Relaxed structures: CaCl2

The crystal structure of CaCl2 was changed from Pnnm to fluorite, P42/mnm or Pbcn. The composition was held, and the atoms and the lattice relaxed within each structure's symmetry.

CaCl2 (Pnnm), relaxed in r2SCAN (VASP):
{"group": "Pnnm", "cell": {"a": 6.238, "b": 6.493, "c": 4.158}, "sites": [["Ca", "2a", 0, 0, 0], ["Cl", "4g", 0.2299, 0.8344, 0.5]]}

CaCl2 (Pnnm), relaxed in LDA (Quantum ESPRESSO):
{"group": "Pnnm", "cell": {"a": 6.02, "b": 6.306, "c": 4.045}, "sites": [["Ca", "2a", 0, 0, 0], ["Cl", "4g", 0.2426, 0.8463, 0.5]]}

CaCl2 (P42/mnm), relaxed in LDA (Quantum ESPRESSO):
{"group": "P4_2/mnm", "cell": {"a": 6.234, "c": 4.066}, "sites": [["Ca", "2a", 0, 0, 0], ["Cl", "4f", 0.1972, 0.8028, 0.5]]}

CaCl2 (Pbcn), relaxed in LDA (Quantum ESPRESSO):
{"group": "Pbcn", "cell": {"a": 6.118, "b": 7.425, "c": 6.736}, "sites": [["Ca", "4c", 0, 0.1553, 0.75], ["Cl", "8d", 0.2427, 0.1026, 0.075]]}
